Relaxed structures: TlHfS2Cl

In TlHfS2Cl, a fraction x of the Hf atoms was replaced by Zr. Every composition used one cell of 10 atoms with 2 of these sites, and the atoms and the lattice relaxed.

TlHfS2Cl (P21/m), relaxed in BEEF-vdW (VASP):
{"group": "P2_1/m", "cell": {"a": 8.508, "b": 3.737, "c": 9.014, "beta": 104.14}, "sites": [["Cl", "2e", 0.2478, 0.25, 0.5789], ["Hf", "2e", 0.3289, 0.25, 0.8592], ["S", "2e", 0.1418, 0.75, 0.8891], ["S", "2e", 0.4581, 0.25, 0.1499], ["Tl", "2e", 0.1813, 0.75, 0.2598]]}

TlHfS2Cl (P21/m), relaxed in LDA (GPAW):
{"group": "P2_1/m", "cell": {"a": 8.172, "b": 3.604, "c": 8.571, "beta": 108.21}, "sites": [["Cl", "2e", 0.2048, 0.25, 0.5572], ["Hf", "2e", 0.3164, 0.25, 0.8518], ["S", "2e", 0.1225, 0.75, 0.8852], ["S", "2e", 0.4668, 0.25, 0.1608], ["Tl", "2e", 0.1963, 0.75, 0.2584]]}

TlHfS2Cl (P21/m), relaxed in r2SCAN+SOC (our DFT code):
{"group": "P2_1/m", "cell": {"a": 8.412, "b": 3.695, "c": 8.858, "beta": 105.33}, "sites": [["Cl", "2e", 0.2309, 0.25, 0.572], ["Hf", "2e", 0.325, 0.25, 0.856], ["S", "2e", 0.1357, 0.75, 0.8888], ["S", "2e", 0.4614, 0.25, 0.1539], ["Tl", "2e", 0.1817, 0.75, 0.2565]]}

TlHfS2Cl (P21/m), relaxed in HISS (our DFT code):
{"group": "P2_1/m", "cell": {"a": 8.466, "b": 3.696, "c": 8.859, "beta": 104.42}, "sites": [["Cl", "2e", 0.247, 0.25, 0.573], ["Hf", "2e", 0.3288, 0.25, 0.8552], ["S", "2e", 0.1404, 0.75, 0.8865], ["S", "2e", 0.4583, 0.25, 0.1513], ["Tl", "2e", 0.1787, 0.75, 0.2529]]}

Tl2HfZrS4Cl2 (Pm), relaxed in PBEsol (our DFT code) (doubtful: two programs disagree under PBEsol):
{"group": "Pm", "cell": {"a": 8.326, "b": 3.664, "c": 8.696, "beta": 104.92}, "sites": [["Cl", "1a", 0.2402, 0, 0.5647], ["Cl", "1b", 0.7551, 0.5, 0.4382], ["Hf", "1a", 0.328, 0, 0.8526], ["S", "1a", 0.4543, 0, 0.1541], ["S", "1a", 0.8683, 0, 0.1178], ["S", "1b", 0.135, 0.5, 0.883], ["S", "1b", 0.5434, 0.5, 0.8434], ["Tl", "1a", 0.8196, 0, 0.7484], ["Tl", "1b", 0.1829, 0.5, 0.2504], ["Zr", "1b", 0.6733, 0.5, 0.1474]]}

Tl2HfZrS4Cl2 (Pm), relaxed in r2SCAN (our DFT code) (doubtful: two programs disagree under PBEsol):
{"group": "Pm", "cell": {"a": 8.44, "b": 3.718, "c": 8.855, "beta": 105.11}, "sites": [["Cl", "1a", 0.2362, 0, 0.5698], ["Cl", "1b", 0.7584, 0.5, 0.4334], ["Hf", "1a", 0.3261, 0, 0.8547], ["S", "1a", 0.4579, 0, 0.1519], ["S", "1a", 0.8664, 0, 0.1163], ["S", "1b", 0.1372, 0.5, 0.8848], ["S", "1b", 0.5392, 0.5, 0.8452], ["Tl", "1a", 0.8182, 0, 0.7429], ["Tl", "1b", 0.1854, 0.5, 0.2559], ["Zr", "1b", 0.675, 0.5, 0.1451]]}

Tl2HfZrS4Cl2 (Pm), relaxed in BEEF-vdW (VASP):
{"group": "Pm", "cell": {"a": 8.523, "b": 3.757, "c": 9.02, "beta": 104.61}, "sites": [["Cl", "1a", 0.2444, 0, 0.5771], ["Cl", "1b", 0.7503, 0.5, 0.4264], ["Hf", "1a", 0.3278, 0, 0.858], ["S", "1a", 0.457, 0, 0.1487], ["S", "1a", 0.8619, 0, 0.1142], ["S", "1b", 0.1414, 0.5, 0.8867], ["S", "1b", 0.5399, 0.5, 0.8485], ["Tl", "1a", 0.8172, 0, 0.7396], ["Tl", "1b", 0.1869, 0.5, 0.2589], ["Zr", "1b", 0.6732, 0.5, 0.1418]]}

Tl2HfZrS4Cl2 (Pm), relaxed in LDA (GPAW):
{"group": "Pm", "cell": {"a": 8.183, "b": 3.618, "c": 8.566, "beta": 108.44}, "sites": [["Cl", "1a", 0.2031, 0, 0.5547], ["Cl", "1b", 0.7923, 0.5, 0.4473], ["Hf", "1a", 0.3162, 0, 0.8502], ["S", "1a", 0.4653, 0, 0.1597], ["S", "1a", 0.8808, 0, 0.1179], ["S", "1b", 0.1227, 0.5, 0.883], ["S", "1b", 0.5321, 0.5, 0.8376], ["Tl", "1a", 0.8036, 0, 0.7433], ["Tl", "1b", 0.199, 0.5, 0.2567], ["Zr", "1b", 0.6849, 0.5, 0.1495]]}

Tl2HfZrS4Cl2 (Pm), relaxed in r2SCAN+SOC (our DFT code):
{"group": "Pm", "cell": {"a": 8.427, "b": 3.715, "c": 8.859, "beta": 105.65}, "sites": [["Cl", "1a", 0.2291, 0, 0.5698], ["Cl", "1b", 0.7657, 0.5, 0.4336], ["Hf", "1a", 0.3244, 0, 0.8544], ["S", "1a", 0.4597, 0, 0.1525], ["S", "1a", 0.8679, 0, 0.1148], ["S", "1b", 0.1357, 0.5, 0.8862], ["S", "1b", 0.537, 0.5, 0.8446], ["Tl", "1a", 0.8175, 0, 0.7436], ["Tl", "1b", 0.1863, 0.5, 0.2549], ["Zr", "1b", 0.6766, 0.5, 0.1454]]}

Tl2HfZrS4Cl2 (Pm), relaxed in HISS (our DFT code):
{"group": "Pm", "cell": {"a": 8.478, "b": 3.71, "c": 8.852, "beta": 104.55}, "sites": [["Cl", "1a", 0.2486, 0, 0.571], ["Cl", "1b", 0.7478, 0.5, 0.4313], ["Hf", "1a", 0.3291, 0, 0.8539], ["S", "1a", 0.4566, 0, 0.1502], ["S", "1a", 0.8613, 0, 0.117], ["S", "1b", 0.1407, 0.5, 0.8836], ["S", "1b", 0.5415, 0.5, 0.8482], ["Tl", "1a", 0.821, 0, 0.7468], ["Tl", "1b", 0.1817, 0.5, 0.2516], ["Zr", "1b", 0.6718, 0.5, 0.1463]]}

TlZrS2Cl (P21/m), relaxed in PBEsol (our DFT code):
{"group": "P2_1/m", "cell": {"a": 8.334, "b": 3.68, "c": 8.697, "beta": 105.48}, "sites": [["Cl", "2e", 0.2406, 0.25, 0.5596], ["S", "2e", 0.1311, 0.75, 0.8797], ["S", "2e", 0.4561, 0.25, 0.1557], ["Tl", "2e", 0.1847, 0.75, 0.2503], ["Zr", "2e", 0.3257, 0.25, 0.8512]]}

TlZrS2Cl (P21/m), relaxed in r2SCAN (our DFT code):
{"group": "P2_1/m", "cell": {"a": 8.455, "b": 3.737, "c": 8.844, "beta": 105.1}, "sites": [["Cl", "2e", 0.2436, 0.25, 0.5643], ["S", "2e", 0.1346, 0.75, 0.8805], ["S", "2e", 0.4578, 0.25, 0.1532], ["Tl", "2e", 0.1847, 0.75, 0.2552], ["Zr", "2e", 0.3256, 0.25, 0.8532]]}

TlZrS2Cl (P21/m), relaxed in BEEF-vdW (VASP):
{"group": "P2_1/m", "cell": {"a": 8.54, "b": 3.779, "c": 8.994, "beta": 104.25}, "sites": [["Cl", "2e", 0.2557, 0.25, 0.5711], ["S", "2e", 0.1399, 0.75, 0.8818], ["S", "2e", 0.4558, 0.25, 0.1498], ["Tl", "2e", 0.1848, 0.75, 0.259], ["Zr", "2e", 0.3284, 0.25, 0.8565]]}

TlZrS2Cl (P21/m), relaxed in HISS (our DFT code):
{"group": "P2_1/m", "cell": {"a": 8.488, "b": 3.723, "c": 8.851, "beta": 104.81}, "sites": [["Cl", "2e", 0.2519, 0.25, 0.5669], ["S", "2e", 0.1387, 0.75, 0.8805], ["S", "2e", 0.4572, 0.25, 0.1509], ["Tl", "2e", 0.1822, 0.75, 0.2516], ["Zr", "2e", 0.3281, 0.25, 0.8525]]}
